Relaxed structures: CaFe2Si2

One point defect at a time was put into CaFe2Si2: Si vacancy; Fe vacancy. The perfect cell has 25 atoms. Its lattice was held, and the atoms relaxed.

A neutral Si vacancy in CaFe2Si2 (I4/mmm), 25-atom cell, spin-polarized, relaxed in r2SCAN:
{"group": "I4", "cell": {"a": 8.613, "c": 10.514}, "sites": [["Ca", "2a", 0, 0, 0.4051], ["Ca", "8c", 0.0964, 0.2894, 0.8996], ["Fe", "4b", 0, 0.5, 0.151], ["Fe", "8c", 0.0982, 0.8055, 0.1527], ["Fe", "8c", 0.1053, 0.7875, 0.6462], ["Si", "2a", 0, 0, 0.7502], ["Si", "8c", 0.0958, 0.3002, 0.286], ["Si", "8c", 0.1024, 0.3028, 0.5181]]}

A neutral Si vacancy in CaFe2Si2 (I4/mmm), 25-atom cell, spin-polarized, relaxed in PBEsol:
{"group": "I4", "cell": {"a": 8.678, "c": 9.852}, "sites": [["Ca", "2a", 0, 0, 0.4085], ["Ca", "8c", 0.0997, 0.2951, 0.8986], ["Fe", "4b", 0, 0.5, 0.1513], ["Fe", "8c", 0.0895, 0.8234, 0.1489], ["Fe", "8c", 0.1019, 0.7931, 0.6479], ["Si", "2a", 0, 0, 0.7421], ["Si", "8c", 0.0985, 0.303, 0.2713], ["Si", "8c", 0.1052, 0.3041, 0.537]]}

A neutral Fe vacancy in CaFe2Si2 (I4/mmm), 25-atom cell, spin-polarized, relaxed in r2SCAN:
{"group": "I-4", "cell": {"a": 8.613, "c": 10.514}, "sites": [["Ca", "2a", 0, 0, 0], ["Ca", "8g", 0.1016, 0.3004, 0.4954], ["Fe", "2d", 0, 0.5, 0.75], ["Fe", "8g", 0.0962, 0.7953, 0.7495], ["Fe", "8g", 0.1038, 0.8122, 0.2485], ["Si", "4e", 0, 0, 0.3832], ["Si", "8g", 0.0989, 0.3041, 0.8855], ["Si", "8g", 0.0996, 0.303, 0.131]]}

A neutral Fe vacancy in CaFe2Si2 (I4/mmm), 25-atom cell, spin-polarized, relaxed in PBEsol:
{"group": "I-4", "cell": {"a": 8.678, "c": 9.852}, "sites": [["Ca", "2a", 0, 0, 0], ["Ca", "8g", 0.1028, 0.2988, 0.4956], ["Fe", "2d", 0, 0.5, 0.75], ["Fe", "8g", 0.1013, 0.7963, 0.7476], ["Fe", "8g", 0.1056, 0.8122, 0.2473], ["Si", "4e", 0, 0, 0.3714], ["Si", "8g", 0.0949, 0.3113, 0.1551], ["Si", "8g", 0.095, 0.3046, 0.8751]]}
